Relaxed structures: Ba12Sr3PTe14

A second P atom was put on Te sites at different distances from the first, in P-doped Ba4SrTe5. All runs used one cell of 30 atoms, in which the atoms and the lattice relaxed.

Ba12Sr3PTe14 (Fmm2), relaxed in r2SCAN (our DFT code):
{"group": "Fmm2", "cell": {"a": 6.966, "b": 20.924, "c": 34.839}, "sites": [["Ba", "4a", 0, 0, 0.1991], ["Ba", "4a", 0, 0, 0.4014], ["Ba", "4a", 0, 0, 0.5987], ["Ba", "4a", 0, 0, 0.8049], ["Ba", "8c", 0, 0.1609, 0.9014], ["Ba", "8c", 0, 0.1663, 0.0985], ["Ba", "8c", 0, 0.1663, 0.6992], ["Ba", "8c", 0, 0.167, 0.301], ["P", "4a", 0, 0, 0.9032], ["Sr", "4a", 0, 0, 0.9958], ["Sr", "8c", 0, 0.1672, 0.4999], ["Te", "4a", 0, 0, 0.0959], ["Te", "4a", 0, 0, 0.3009], ["Te", "4a", 0, 0, 0.4994], ["Te", "4a", 0, 0, 0.7009], ["Te", "8c", 0, 0.1666, 0.8003], ["Te", "8c", 0, 0.1667, 0.5972], ["Te", "8c", 0, 0.1667, 0.1998], ["Te", "8c", 0, 0.1668, 0.9998], ["Te", "8c", 0, 0.1676, 0.4028]]}

Ba12Sr3PTe14 (Fmm2), relaxed in PBEsol (our DFT code):
{"group": "Fmm2", "cell": {"a": 6.849, "b": 20.57, "c": 34.251}, "sites": [["Ba", "4a", 0, 0, 0.199], ["Ba", "4a", 0, 0, 0.4012], ["Ba", "4a", 0, 0, 0.599], ["Ba", "4a", 0, 0, 0.805], ["Ba", "8c", 0, 0.1606, 0.9012], ["Ba", "8c", 0, 0.1664, 0.6993], ["Ba", "8c", 0, 0.1664, 0.0987], ["Ba", "8c", 0, 0.167, 0.3011], ["P", "4a", 0, 0, 0.903], ["Sr", "4a", 0, 0, 0.9956], ["Sr", "8c", 0, 0.1672, 0.4999], ["Te", "4a", 0, 0, 0.0958], ["Te", "4a", 0, 0, 0.3006], ["Te", "4a", 0, 0, 0.4995], ["Te", "4a", 0, 0, 0.7012], ["Te", "8c", 0, 0.1666, 0.8001], ["Te", "8c", 0, 0.1666, 0.5974], ["Te", "8c", 0, 0.1667, 0.1999], ["Te", "8c", 0, 0.1669, 0.9999], ["Te", "8c", 0, 0.168, 0.4027]]}

Ba12Sr3PTe14 (Fmm2), relaxed in vdW-DF2 (VASP):
{"group": "Fmm2", "cell": {"a": 7.113, "b": 21.356, "c": 35.552}, "sites": [["Ba", "4a", 0, 0, 0.1991], ["Ba", "4a", 0, 0, 0.4013], ["Ba", "4a", 0, 0, 0.5987], ["Ba", "4a", 0, 0, 0.8053], ["Ba", "8c", 0, 0.1604, 0.9013], ["Ba", "8c", 0, 0.1663, 0.0985], ["Ba", "8c", 0, 0.1663, 0.6992], ["Ba", "8c", 0, 0.1671, 0.3011], ["P", "4a", 0, 0, 0.9033], ["Sr", "4a", 0, 0, 0.9953], ["Sr", "8c", 0, 0.1673, 0.4999], ["Te", "4a", 0, 0, 0.0959], ["Te", "4a", 0, 0, 0.3009], ["Te", "4a", 0, 0, 0.4993], ["Te", "4a", 0, 0, 0.7009], ["Te", "8c", 0, 0.1665, 0.8003], ["Te", "8c", 0, 0.1667, 0.5971], ["Te", "8c", 0, 0.1667, 0.1998], ["Te", "8c", 0, 0.1668, 0.9998], ["Te", "8c", 0, 0.1676, 0.4029]]}

Ba12Sr3PTe14 (Fmm2), relaxed in r2SCAN+D4 (our DFT code):
{"group": "Fmm2", "cell": {"a": 6.942, "b": 20.85, "c": 34.717}, "sites": [["Ba", "4a", 0, 0, 0.1952], ["Ba", "4a", 0, 0, 0.4012], ["Ba", "4a", 0, 0, 0.5986], ["Ba", "4a", 0, 0, 0.8011], ["Ba", "8c", 0, 0.161, 0.0986], ["Ba", "8c", 0, 0.1664, 0.9014], ["Ba", "8c", 0, 0.1664, 0.3009], ["Ba", "8c", 0, 0.1671, 0.699], ["P", "4a", 0, 0, 0.0967], ["Sr", "4a", 0, 0, 0.0042], ["Sr", "8c", 0, 0.1672, 0.5001], ["Te", "4a", 0, 0, 0.2991], ["Te", "4a", 0, 0, 0.5006], ["Te", "4a", 0, 0, 0.6992], ["Te", "4a", 0, 0, 0.9041], ["Te", "8c", 0, 0.1666, 0.1998], ["Te", "8c", 0, 0.1667, 0.8002], ["Te", "8c", 0, 0.1667, 0.4028], ["Te", "8c", 0, 0.1668, 0.0001], ["Te", "8c", 0, 0.1676, 0.5972]]}

Ba12Sr3PTe14 (Fmm2), relaxed in HSE06 (our DFT code):
{"group": "Fmm2", "cell": {"a": 6.942, "b": 20.902, "c": 34.741}, "sites": [["Ba", "4a", 0, 0, 0.1991], ["Ba", "4a", 0, 0, 0.4014], ["Ba", "4a", 0, 0, 0.5986], ["Ba", "4a", 0, 0, 0.8043], ["Ba", "8c", 0, 0.1617, 0.9014], ["Ba", "8c", 0, 0.1664, 0.0985], ["Ba", "8c", 0, 0.1665, 0.6992], ["Ba", "8c", 0, 0.1671, 0.3012], ["P", "4a", 0, 0, 0.9033], ["Sr", "4a", 0, 0, 0.9963], ["Sr", "8c", 0, 0.1674, 0.4997], ["Te", "4a", 0, 0, 0.096], ["Te", "4a", 0, 0, 0.3012], ["Te", "4a", 0, 0, 0.499], ["Te", "4a", 0, 0, 0.7009], ["Te", "8c", 0, 0.1664, 0.8002], ["Te", "8c", 0, 0.1665, 0.4027], ["Te", "8c", 0, 0.1666, 0.5972], ["Te", "8c", 0, 0.1666, 0.1999], ["Te", "8c", 0, 0.1667, 0.9999]]}

Ba12Sr3P2Te13 (Fmm2), close pair, spin-polarized, relaxed in r2SCAN (our DFT code):
{"group": "Fmm2", "cell": {"a": 6.965, "b": 20.854, "c": 34.619}, "sites": [["Ba", "4a", 0, 0, 0.1992], ["Ba", "4a", 0, 0, 0.4053], ["Ba", "4a", 0, 0, 0.5941], ["Ba", "4a", 0, 0, 0.8046], ["Ba", "8c", 0, 0.1614, 0.9017], ["Ba", "8c", 0, 0.166, 0.6989], ["Ba", "8c", 0, 0.1667, 0.0982], ["Ba", "8c", 0, 0.1668, 0.3012], ["P", "4a", 0, 0, 0.4989], ["P", "4a", 0, 0, 0.9051], ["Sr", "4a", 0, 0, 0.997], ["Sr", "8c", 0, 0.1618, 0.4997], ["Te", "4a", 0, 0, 0.0958], ["Te", "4a", 0, 0, 0.3028], ["Te", "4a", 0, 0, 0.6987], ["Te", "8c", 0, 0.166, 0.5968], ["Te", "8c", 0, 0.1663, 0.8004], ["Te", "8c", 0, 0.1668, 0.1998], ["Te", "8c", 0, 0.1672, 0.9997], ["Te", "8c", 0, 0.1676, 0.4028]]}

Ba12Sr3P2Te13 (Fmm2), close pair, spin-polarized, relaxed in PBEsol (our DFT code) (doubtful):
{"group": "Fmm2", "cell": {"a": 6.839, "b": 20.521, "c": 34.017}, "sites": [["Ba", "4a", 0, 0, 0.1991], ["Ba", "4a", 0, 0, 0.4046], ["Ba", "4a", 0, 0, 0.5938], ["Ba", "4a", 0, 0, 0.8056], ["Ba", "8c", 0, 0.1604, 0.9017], ["Ba", "8c", 0, 0.1662, 0.699], ["Ba", "8c", 0, 0.1668, 0.0985], ["Ba", "8c", 0, 0.1672, 0.3014], ["P", "4a", 0, 0, 0.4985], ["P", "4a", 0, 0, 0.905], ["Sr", "4a", 0, 0, 0.9963], ["Sr", "8c", 0, 0.1616, 0.4996], ["Te", "4a", 0, 0, 0.0954], ["Te", "4a", 0, 0, 0.3027], ["Te", "4a", 0, 0, 0.6986], ["Te", "8c", 0, 0.166, 0.5971], ["Te", "8c", 0, 0.1662, 0.8], ["Te", "8c", 0, 0.1667, 0.2], ["Te", "8c", 0, 0.1679, 0.4027], ["Te", "8c", 0, 0.168, 0.0001]]}

Ba12Sr3P2Te13 (Fmm2), close pair, spin-polarized, relaxed in vdW-DF2 (VASP):
{"group": "Fmm2", "cell": {"a": 7.109, "b": 21.287, "c": 35.319}, "sites": [["Ba", "4a", 0, 0, 0.199], ["Ba", "4a", 0, 0, 0.4051], ["Ba", "4a", 0, 0, 0.5941], ["Ba", "4a", 0, 0, 0.8055], ["Ba", "8c", 0, 0.161, 0.9017], ["Ba", "8c", 0, 0.166, 0.6989], ["Ba", "8c", 0, 0.1667, 0.0982], ["Ba", "8c", 0, 0.1669, 0.3012], ["P", "4a", 0, 0, 0.4989], ["P", "4a", 0, 0, 0.9052], ["Sr", "4a", 0, 0, 0.9964], ["Sr", "8c", 0, 0.1604, 0.4997], ["Te", "4a", 0, 0, 0.0955], ["Te", "4a", 0, 0, 0.3027], ["Te", "4a", 0, 0, 0.6988], ["Te", "8c", 0, 0.166, 0.5967], ["Te", "8c", 0, 0.1662, 0.8004], ["Te", "8c", 0, 0.1668, 0.1998], ["Te", "8c", 0, 0.167, 0.9997], ["Te", "8c", 0, 0.1676, 0.4029]]}

Ba12Sr3P2Te13 (Fmm2), close pair, spin-polarized, relaxed in r2SCAN+D4 (our DFT code):
{"group": "Fmm2", "cell": {"a": 6.94, "b": 20.778, "c": 34.491}, "sites": [["Ba", "4a", 0, 0, 0.1992], ["Ba", "4a", 0, 0, 0.4054], ["Ba", "4a", 0, 0, 0.594], ["Ba", "4a", 0, 0, 0.8046], ["Ba", "8c", 0, 0.1613, 0.9016], ["Ba", "8c", 0, 0.166, 0.6988], ["Ba", "8c", 0, 0.1667, 0.0983], ["Ba", "8c", 0, 0.1668, 0.3012], ["P", "4a", 0, 0, 0.499], ["P", "4a", 0, 0, 0.905], ["Sr", "4a", 0, 0, 0.997], ["Sr", "8c", 0, 0.1619, 0.4997], ["Te", "4a", 0, 0, 0.0958], ["Te", "4a", 0, 0, 0.3029], ["Te", "4a", 0, 0, 0.6986], ["Te", "8c", 0, 0.166, 0.5968], ["Te", "8c", 0, 0.1663, 0.8003], ["Te", "8c", 0, 0.1668, 0.1999], ["Te", "8c", 0, 0.1672, 0.9997], ["Te", "8c", 0, 0.1678, 0.4028]]}
